Computed properties of RbBiCl3F (Cm)

This crystal was derived from RbAsF4 (P1) by replacing 75% of the F by Cl in an ordered pattern, then replacing As by Bi.

Method
Our DFT code relaxed the cell in PBEsol, with our DFT code's soft PAW datasets, plane waves to 420 eV, Gaussian smearing of 0.02 eV. A copy was also relaxed with the hybrid HSE06 (our DFT code) and r2SCAN (our DFT code).

Computing times, on virtual CPUs of a shared AMD EPYC server
Method | k-points | One run
PBEsol (our DFT code) | 6×5×3 | 38 s on 1 CPU
r2SCAN (our DFT code) | 6×5×3 | 34 s on 1 CPU
SCAN0 (VASP) | 3×3×2 | not given
HSE06 (our DFT code) | 4×3×2 | 44 s on 1 CPU
One run is the wall time to compute the 6-atom cell from scratch, at fixed geometry with those k-points, plus any analysis of its bands, orbitals and charges, which differs between methods. Semilocal runs correct the energies, forces and stresses of HSE06 (our DFT code) for a coarse k-mesh, and a single run's time leaves them out.

The cell's proportions changed by 32% as it relaxed. Spin-orbit coupling is left out of the properties listed below, though the crystal holds Bi. The HSE06 k-mesh is coarse, which can put its gap about 0.05 eV off.

Structure
The crystal is monoclinic (Cm). Its primitive cell in POSCAR format:
RbBiCl3F
1.0
-4.388 0.1291 -0.0934
2.0493 -4.9022 0.1543
2.0533 1.1652 8.3513
Cl F Bi Rb
3 1 1 1
Direct
0.1909 0.6239 0.846
0.7941 0.4734 0.2028
0.7298 0.0068 0.5408
0.4205 0.4142 0.5149
0.988 0.5401 0.524
0.9911 0.0507 0.0194

Properties
Band gap (eV): PBEsol gives 3.26, HSE06 gives 4.50, r2SCAN gives 3.86
Formation energy (eV/atom): PBEsol gives −1.674, HSE06 gives −1.709, r2SCAN gives −1.845
Volume per atom (Å³): PBEsol gives 29.52, HSE06 gives 31.66, r2SCAN gives 30.58
Mean static permittivity: PBEsol gives 12.2, r2SCAN gives 11.5
Bulk modulus (GPa): PBEsol gives 16, HSE06 gives 13, r2SCAN gives 16

In PBEsol the gap is indirect; the conduction edge is mainly Bi p. SOGGA11 in the program VASP has no result, as it relaxes the parent to another structure. Local-orbital optB88-vdW in the program CP2K has no result, as its relaxation didn't settle in 14 steps.

Stability
At 0 K, PBEsol finds no imaginary vibration at the zone centre.